Relaxed structures: GaB3Sb2As2

A uniaxial stress strained GaB3Sb2As2 along [010]. Positive strain is tensile. Indices refer to the conventional cell of the ordered crystal (Cm). The atoms and the rest of the lattice relaxed, so that the only stress is the imposed one.

GaB3Sb2As2 (Cm), relaxed in PBEsol (our DFT code):
{"group": "Cm", "cell": {"a": 12.134, "b": 3.609, "c": 6.552, "beta": 99.55}, "sites": [["As", "2a", 0.0016, 0, 0.9692], ["As", "2a", 0.2578, 0, 0.7609], ["B", "2a", 0.1761, 0, 0.0285], ["B", "2a", 0.2014, 0.5, 0.593], ["B", "2a", 0.4334, 0, 0.8266], ["Ga", "2a", 0.4393, 0.5, 0.2902], ["Sb", "2a", 0.0134, 0.5, 0.5441], ["Sb", "2a", 0.227, 0.5, 0.2376]]}

GaB3Sb2As2 (Cm), relaxed in SOGGA (VASP):
{"group": "Cm", "cell": {"a": 12.119, "b": 3.594, "c": 6.541, "beta": 99.62}, "sites": [["As", "2a", 0.0017, 0, 0.9689], ["As", "2a", 0.2579, 0, 0.761], ["B", "2a", 0.1761, 0, 0.0277], ["B", "2a", 0.202, 0.5, 0.5931], ["B", "2a", 0.4331, 0, 0.8274], ["Ga", "2a", 0.439, 0.5, 0.2891], ["Sb", "2a", 0.0136, 0.5, 0.5448], ["Sb", "2a", 0.2266, 0.5, 0.238]]}

GaB3Sb2As2 (Cm), -2% uniaxial strain along [010], relaxed in r2SCAN (our DFT code):
{"group": "Cm", "cell": {"a": 12.23, "b": 3.608, "c": 6.548, "beta": 99.58}, "sites": [["As", "2a", 0.0012, 0, 0.9708], ["As", "2a", 0.2575, 0, 0.76], ["B", "2a", 0.1754, 0, 0.0319], ["B", "2a", 0.1998, 0.5, 0.5912], ["B", "2a", 0.4336, 0, 0.8248], ["Ga", "2a", 0.44, 0.5, 0.2923], ["Sb", "2a", 0.0128, 0.5, 0.5402], ["Sb", "2a", 0.2297, 0.5, 0.2389]]}

GaB3Sb2As2 (Cm), -2% uniaxial strain along [010], relaxed in PBEsol (our DFT code):
{"group": "Cm", "cell": {"a": 12.185, "b": 3.536, "c": 6.58, "beta": 99.67}, "sites": [["As", "2a", 0.0021, 0, 0.9693], ["As", "2a", 0.2582, 0, 0.7618], ["B", "2a", 0.1757, 0, 0.0282], ["B", "2a", 0.2017, 0.5, 0.5931], ["B", "2a", 0.4333, 0, 0.8256], ["Ga", "2a", 0.438, 0.5, 0.2867], ["Sb", "2a", 0.0144, 0.5, 0.5458], ["Sb", "2a", 0.2267, 0.5, 0.2396]]}

GaB3Sb2As2 (Cm), -1% uniaxial strain along [010], relaxed in r2SCAN (our DFT code):
{"group": "Cm", "cell": {"a": 12.227, "b": 3.645, "c": 6.528, "beta": 99.7}, "sites": [["As", "2a", 0.001, 0, 0.9706], ["As", "2a", 0.2575, 0, 0.7596], ["B", "2a", 0.1754, 0, 0.0324], ["B", "2a", 0.1997, 0.5, 0.591], ["B", "2a", 0.4336, 0, 0.825], ["Ga", "2a", 0.4404, 0.5, 0.2936], ["Sb", "2a", 0.0126, 0.5, 0.5393], ["Sb", "2a", 0.2298, 0.5, 0.2385]]}

GaB3Sb2As2 (Cm), -1% uniaxial strain along [010], relaxed in PBEsol (our DFT code):
{"group": "Cm", "cell": {"a": 12.149, "b": 3.572, "c": 6.567, "beta": 99.54}, "sites": [["As", "2a", 0.0018, 0, 0.9692], ["As", "2a", 0.2579, 0, 0.7613], ["B", "2a", 0.176, 0, 0.0282], ["B", "2a", 0.2015, 0.5, 0.5932], ["B", "2a", 0.4333, 0, 0.8263], ["Ga", "2a", 0.4388, 0.5, 0.2887], ["Sb", "2a", 0.0138, 0.5, 0.5448], ["Sb", "2a", 0.2269, 0.5, 0.2383]]}

GaB3Sb2As2 (Cm), +1% uniaxial strain along [010], relaxed in r2SCAN (our DFT code):
{"group": "Cm", "cell": {"a": 12.214, "b": 3.719, "c": 6.497, "beta": 99.9}, "sites": [["As", "2a", 0.0007, 0, 0.9704], ["As", "2a", 0.2574, 0, 0.7591], ["B", "2a", 0.1755, 0, 0.033], ["B", "2a", 0.1997, 0.5, 0.5905], ["B", "2a", 0.4336, 0, 0.8254], ["Ga", "2a", 0.4411, 0.5, 0.2959], ["Sb", "2a", 0.0121, 0.5, 0.5382], ["Sb", "2a", 0.2298, 0.5, 0.2376]]}

GaB3Sb2As2 (Cm), +1% uniaxial strain along [010], relaxed in PBEsol (our DFT code):
{"group": "Cm", "cell": {"a": 12.137, "b": 3.644, "c": 6.521, "beta": 99.68}, "sites": [["As", "2a", 0.0013, 0, 0.9691], ["As", "2a", 0.2577, 0, 0.7603], ["B", "2a", 0.176, 0, 0.0297], ["B", "2a", 0.2011, 0.5, 0.5923], ["B", "2a", 0.4333, 0, 0.8265], ["Ga", "2a", 0.4399, 0.5, 0.2922], ["Sb", "2a", 0.0131, 0.5, 0.5425], ["Sb", "2a", 0.2276, 0.5, 0.2375]]}

GaB3Sb2As2 (Cm), +2% uniaxial strain along [010], relaxed in r2SCAN (our DFT code):
{"group": "Cm", "cell": {"a": 12.207, "b": 3.755, "c": 6.482, "beta": 100.0}, "sites": [["As", "2a", 0.0006, 0, 0.9702], ["As", "2a", 0.2573, 0, 0.759], ["B", "2a", 0.1756, 0, 0.0332], ["B", "2a", 0.1997, 0.5, 0.5903], ["B", "2a", 0.4336, 0, 0.8256], ["Ga", "2a", 0.4415, 0.5, 0.297], ["Sb", "2a", 0.012, 0.5, 0.5378], ["Sb", "2a", 0.2298, 0.5, 0.237]]}

GaB3Sb2As2 (Cm), +2% uniaxial strain along [010], relaxed in PBEsol (our DFT code):
{"group": "Cm", "cell": {"a": 12.161, "b": 3.68, "c": 6.47, "beta": 99.94}, "sites": [["As", "2a", 0.0008, 0, 0.9687], ["As", "2a", 0.2576, 0, 0.7591], ["B", "2a", 0.1755, 0, 0.0317], ["B", "2a", 0.2006, 0.5, 0.5912], ["B", "2a", 0.4334, 0, 0.8265], ["Ga", "2a", 0.4405, 0.5, 0.2942], ["Sb", "2a", 0.0129, 0.5, 0.5407], ["Sb", "2a", 0.2286, 0.5, 0.2378]]}

GaB3Sb2As2 (Cm), +2% uniaxial strain along [010], relaxed in SOGGA (VASP):
{"group": "Cm", "cell": {"a": 12.137, "b": 3.666, "c": 6.461, "beta": 99.94}, "sites": [["As", "2a", 0.0008, 0, 0.9684], ["As", "2a", 0.2577, 0, 0.7592], ["B", "2a", 0.1755, 0, 0.0307], ["B", "2a", 0.2012, 0.5, 0.5917], ["B", "2a", 0.4332, 0, 0.8274], ["Ga", "2a", 0.4404, 0.5, 0.2934], ["Sb", "2a", 0.013, 0.5, 0.5413], ["Sb", "2a", 0.2283, 0.5, 0.2379]]}

GaB3Sb2As2 (Cm), +2% uniaxial strain along [010], other dimensions held, relaxed in r2SCAN (our DFT code):
{"group": "Cm", "cell": {"a": 12.22, "b": 3.755, "c": 6.512, "beta": 99.8}, "sites": [["As", "2a", 0.0006, 0, 0.9704], ["As", "2a", 0.2573, 0, 0.7589], ["B", "2a", 0.1756, 0, 0.0332], ["B", "2a", 0.1996, 0.5, 0.5902], ["B", "2a", 0.4336, 0, 0.8255], ["Ga", "2a", 0.4416, 0.5, 0.297], ["Sb", "2a", 0.0119, 0.5, 0.5378], ["Sb", "2a", 0.2298, 0.5, 0.2369]]}

GaB3Sb2As2 (Cm), +2% uniaxial strain along [010], other dimensions held, relaxed in PBEsol (our DFT code):
{"group": "Cm", "cell": {"a": 12.132, "b": 3.68, "c": 6.553, "beta": 99.53}, "sites": [["As", "2a", 0.0009, 0, 0.9692], ["As", "2a", 0.2575, 0, 0.7596], ["B", "2a", 0.1759, 0, 0.0309], ["B", "2a", 0.2006, 0.5, 0.5916], ["B", "2a", 0.4335, 0, 0.8263], ["Ga", "2a", 0.441, 0.5, 0.294], ["Sb", "2a", 0.0125, 0.5, 0.5412], ["Sb", "2a", 0.2281, 0.5, 0.2372]]}
